Relaxed structures: Re3N

Biaxial strain was applied to Re3N in the (11-20) plane. Positive strain is tensile. The atoms and the rest of the lattice relaxed, so that the only stress is the imposed one.

Re3N (P-6m2), +1% biaxial strain in the (11-20) plane, relaxed in PBEsol (VASP):
{"group": "Amm2", "cell": {"a": 7.179, "b": 2.787, "c": 4.911}, "sites": [["N", "2b", 0.5, 0, 0.0005], ["Re", "2a", 0, 0, 0.0005], ["Re", "4c", 0.3014, 0, 0.3329]]}

Re3N (P-6m2), +2% biaxial strain in the (11-20) plane, relaxed in PBEsol (VASP):
{"group": "Amm2", "cell": {"a": 7.25, "b": 2.768, "c": 4.959}, "sites": [["N", "2b", 0.5, 0, 0.0008], ["Re", "2a", 0, 0, 0.0007], ["Re", "4c", 0.3016, 0, 0.3326]]}

Re3N (P-6m2), +3% biaxial strain in the (11-20) plane, relaxed in PBEsol (VASP):
{"group": "Amm2", "cell": {"a": 7.321, "b": 2.751, "c": 5.008}, "sites": [["N", "2b", 0.5, 0, 0.0009], ["Re", "2a", 0, 0, 0.0007], ["Re", "4c", 0.3018, 0, 0.3325]]}

Re3N (P-6m2), +3% biaxial strain in the (11-20) plane, other dimensions held, relaxed in PBEsol (VASP):
{"group": "Amm2", "cell": {"a": 7.321, "b": 2.807, "c": 5.008}, "sites": [["N", "2b", 0.5, 0, 0.0003], ["Re", "2a", 0, 0, 0.0005], ["Re", "4c", 0.3019, 0, 0.3329]]}
